Relaxed structures: Mg3Zn2O5

The amount of F in Mg3Zn2O5 was varied, by putting it in place of one O atom (next to 6 Mg) in cells of 30 and 10 atoms. In each cell the atoms and the lattice relaxed.

F substituting for O (next to 6 Mg) in Mg3Zn2O5 (R-3m), 6.67% F, relaxed in PBEsol:
30
Lattice="4.5487 2.6237 0.0021 0 5.2473 0.0042 0 -1.7392 12.3354" pbc="T T T"
O 1.516 0.873 1.2
F 0 3.496 1.153
O 3.032 3.497 1.202
Mg 0 1.657 2.544
Mg 2.954 1.793 2.545
Mg 1.595 4.417 2.547
O 0 -0.057 3.568
O 1.469 2.647 3.573
O 3.079 5.271 3.575
Zn 0 3.505 4.934
Zn 1.517 0.882 4.997
Zn 3.032 3.506 4.999
O 0 1.758 6.174
O 3.035 1.755 6.174
O 1.514 4.378 6.176
Zn 0 0.005 7.418
Zn 1.51 2.631 7.42
Zn 3.039 5.255 7.422
O 1.517 0.886 8.733
O 0 3.51 8.738
O 3.032 3.509 8.735
Mg 3.032 1.759 9.832
Mg 1.517 4.383 9.834
Mg 0 1.758 9.866
O 0 0.038 11.147
O 1.492 2.62 11.149
O 3.056 5.243 11.151
Mg 0 -1.658 12.268
Mg 1.587 0.843 12.27
Mg 2.961 3.466 12.272

F substituting for O (next to 6 Mg) in Mg3Zn2O5 (R-3m), 20% F, spin-polarized, relaxed in PBEsol:
10
Lattice="1.5524 2.6888 0 3.1047 0 0 -1.5524 -0.8963 -14.21" pbc="T T T"
F 0 0 -13.776
O 3.105 1.793 -10.898
Mg 1.552 0.896 -10.779
Zn 0 0 -7.694
O 1.552 0.896 -6.471
Zn 3.105 1.793 -5.256
O 0 0 -4.051
Mg 1.552 0.896 -2.872
O 3.105 1.793 -1.68
Mg 0 0 -0.468
